Tetragonal TaAu3Zn2 from first principles

TaAu3Zn2 was built from TaCu3Zn2 (P4/mmm) by replacing Cu by Au.

r2SCAN: meta-GGA DFT (our DFT code), gave the structure
PBEsol: plane-wave DFT (our DFT code), relaxed for itself

Computing times, on virtual CPUs of a shared AMD EPYC server
Method | k-points | One run
r2SCAN (our DFT code) | 12×12×4 | 34 s on 1 CPU
PBEsol (our DFT code) | 12×12×4 | 39 s on 1 CPU
OFR2 (VASP) | 12×12×4 | not given
r2SCAN+SOC (our DFT code) | 12×12×4 | 48 s on 2 CPUs
HSEsol (our DFT code) | 11×11×4 | 39 s on 6 CPUs
HSE06 (our DFT code) | 11×11×4 | 34 s on 6 CPUs
One run is the wall time to compute the 6-atom cell from scratch, at fixed geometry with those k-points, plus any analysis of its bands, orbitals and charges, which differs between methods.

The plasma energy is the unscreened one, from the bands' slopes on the Fermi surface, which was sampled on a fine grid of its own, and not on the k-mesh. It is not the plasmon's energy, which is shifted by transitions between bands. Among metals that have been measured, Drude fits to optical data mostly come within 10% of such values for simple and noble metals. They are up to about 40% lower for transition metals and their compounds, and lower still for strongly correlated ones. The mean over directions is a root mean square. Spin-orbit coupling can matter with Au and Ta: in tests on metals with 5d elements, it lowered the plasma energy by 5% typically and 17% at most. The resistivity is only the part that phonons cause in a perfect, ordered crystal, by the Boltzmann equation with harmonic phonons and no thermal expansion. In tests, half of 74 compounds measured 1.1 to 2 times r2SCAN's value, or 1.2 to 2.1 times PBEsol's, in part from their defects. A quarter measured more, carbides often several times as much, and a few about a third less than was computed. Spin-orbit coupling is left out, and can matter with Au or Ta: in tests with Ta, W, Re, Ir and Pt, leaving it out put the resistivity 4 to 36% low. The mean over directions is the inverse of the mean conductivity, and is near a polycrystal's value.

Property | r2SCAN | PBEsol
Formation energy (eV/atom) | −0.172 | −0.191
Volume per atom (Å³) | 16.20 | 15.90
Resistivity from phonons at 300 K (mean over directions), in μΩ cm | 12.2 | 11.1
Drude plasma energy (mean over directions), in eV | 6.80 | 6.77

It has no band gap in r2SCAN. It has none in HSEsol or HSE06 either. The machine-learned potential SevenNet-0 has no result, as it relaxes the parent to another structure.

At 0 K, r2SCAN finds no imaginary vibration in a supercell of 192 atoms.

The crystal is tetragonal (P4/mmm). Its primitive cell in POSCAR format:
TaAu3Zn2
1.0
2.9625 0 0
0 2.9625 0
0 0 11.0761
Au Zn Ta
3 2 1
Direct
0.5 0.5 0.5
0.5 0.5 0.1775
0.5 0.5 0.8225
0 0 0.3392
0 0 0.6608
0 0 0